La4WSe2S (Fmmm)

La4WSe2S was derived from La4SbSe3 (Pmmm) by replacing 33.3% of the Se by S in an ordered pattern, then replacing Sb by W.

Method
r2SCAN: meta-GGA DFT (VASP), gave the structure
PBEsol: plane-wave DFT (VASP), relaxed for itself
SevenNet-l3i5: machine-learned potential, relaxed for itself
vdW-DF2: plane-wave DFT (VASP), at the r2SCAN geometry

Computing times, on virtual CPUs of a shared Intel Xeon server
Method | k-points | One run
r2SCAN (VASP) | 5×5×5 | 5.5 min on 16 CPUs
PBEsol (VASP) | 5×5×5 | 3 min on 16 CPUs
vdW-DF2 (VASP) | 5×5×5 | 8.1 min on 6 CPUs
SevenNet-l3i5 | n/a | under 1 s on 1 CPU
One run is the wall time to compute the 16-atom cell from scratch, at fixed geometry with those k-points, plus any analysis of its bands, orbitals and charges, which differs between methods.

A machine-learned potential finds that this structure, once disturbed, distorts and gains at least 46 meV per atom. The formation energy's elemental references include the S8 molecule. vdW-DF2 is the second nonlocal van der Waals functional, made for molecules. The density of states is a broadened average over interpolated bands, and can be 20% or more from the value at the Fermi level itself.

Structure
Orthorhombic, Fmmm (No. 69), with a = 8.307 Å, b = 11.989 Å, c = 18.046 Å
Se 8f (1/4, 1/4, 1/4), 8i (0, 0, 0.1300)
S 8i (0, 0, 0.3661)
W 8e (1/4, 1/4, 0)
La 8g (0.254, 0, 0), 8d (1/4, 0, 1/4), 16m (0, 0.2544, 0.1163)

Properties
Property | Method and value
Formation energy (eV/atom) | r2SCAN gives −1.339, PBEsol gives −1.147, SevenNet-l3i5 gives −1.080
Volume per atom (Å³) | r2SCAN gives 28.08, PBEsol gives 26.67, SevenNet-l3i5 gives 28.08
Density of states within 0.4 eV of E_F (states/eV per atom) | r2SCAN gives 0.73, PBEsol gives 0.78, vdW-DF2 gives 0.83

It has no band gap in r2SCAN, and the states at the Fermi level are mainly W d and La d.

Stability
At 0 K, SevenNet-l3i5 finds it unstable, with imaginary vibration at the zone centre (down to 28i cm⁻¹).